Relaxed structures: SrSnHf2O6

In SrSnHf2O6 at 2 GPa, every Sr atom was replaced by Ca, Ge or Ba. Each began in the structure of SrSnHf2O6, and the atoms and the lattice relaxed at 2 GPa within its symmetry.

CaSnHf2O6 (P4/mmm), at 2 GPa, relaxed in PBEsol (GPAW):
{"group": "P4/mmm", "cell": {"a": 4.08, "c": 8.169}, "sites": [["Ca", "1c", 0.5, 0.5, 0], ["Hf", "2g", 0, 0, 0.2479], ["O", "1a", 0, 0, 0], ["O", "1b", 0, 0, 0.5], ["O", "4i", 0, 0.5, 0.2407], ["Sn", "1d", 0.5, 0.5, 0.5]]}

GeSnHf2O6 (P4/mmm), at 2 GPa, relaxed in PBEsol (GPAW):
{"group": "P4/mmm", "cell": {"a": 4.077, "c": 8.154}, "sites": [["Ge", "1c", 0.5, 0.5, 0], ["Hf", "2g", 0, 0, 0.2475], ["O", "1a", 0, 0, 0], ["O", "1b", 0, 0, 0.5], ["O", "4i", 0, 0.5, 0.2459], ["Sn", "1d", 0.5, 0.5, 0.5]]}

BaSnHf2O6 (P4/mmm), at 2 GPa, relaxed in PBEsol (GPAW):
{"group": "P4/mmm", "cell": {"a": 4.127, "c": 8.248}, "sites": [["Ba", "1c", 0.5, 0.5, 0], ["Hf", "2g", 0, 0, 0.253], ["O", "1a", 0, 0, 0], ["O", "1b", 0, 0, 0.5], ["O", "4i", 0, 0.5, 0.2521], ["Sn", "1d", 0.5, 0.5, 0.5]]}
